Relaxed structures: Pb2TiSnO6

The amount of F in Pb2TiSnO6 was varied, by putting it in place of one O atom (next to 1 Sn) in cells of 20 and 10 atoms. In each cell the atoms and the lattice relaxed.

F substituting for O (next to 1 Sn) in Pb2TiSnO6 (I4mm), 8.33% F, spin-polarized, relaxed in PBE (Quantum ESPRESSO):
20
Lattice="2.7639 -2.7639 5.0667 -2.7639 2.7639 5.0667 -5.527 -5.527 0" pbc="T T T"
F 0 0 0.302
O -4.142 -4.142 2.4
O -1.385 -1.385 2.4
Ti 0 0 2.934
Sn -2.764 -2.764 3.112
O 0 0 4.66
O -2.764 -2.764 5.08
Pb -2.759 -5.466 5.926
Pb -5.466 -2.759 5.926
Pb -0.061 -2.768 5.926
Pb -2.768 -0.061 5.926
O -4.094 -4.094 7.439
O -1.433 -1.433 7.439
O 1.414 -1.414 7.422
O -1.414 1.414 7.422
O -1.397 -4.13 7.487
O -4.13 -1.397 7.487
Ti -2.764 -2.764 8.06
Sn 0 0 8.193
O -2.764 -2.764 9.785

F substituting for O (next to 1 Sn) in Pb2TiSnO6 (I4mm), 16.7% F, spin-polarized, relaxed in PBE (Quantum ESPRESSO):
10
Lattice="5.5664 0 0 0 -5.5664 0 2.7832 2.7832 -5.2583" pbc="T T T"
F 2.783 -2.783 -5.018
Pb 5.566 -2.783 -4.275
Pb 2.783 0 -4.275
O 4.142 -1.424 -2.816
O 6.991 -1.424 -2.816
O 4.142 1.424 -2.816
O 6.991 1.424 -2.816
Ti 2.783 -2.783 -2.206
Sn 5.566 0 -2.022
O 2.783 -2.783 -0.49
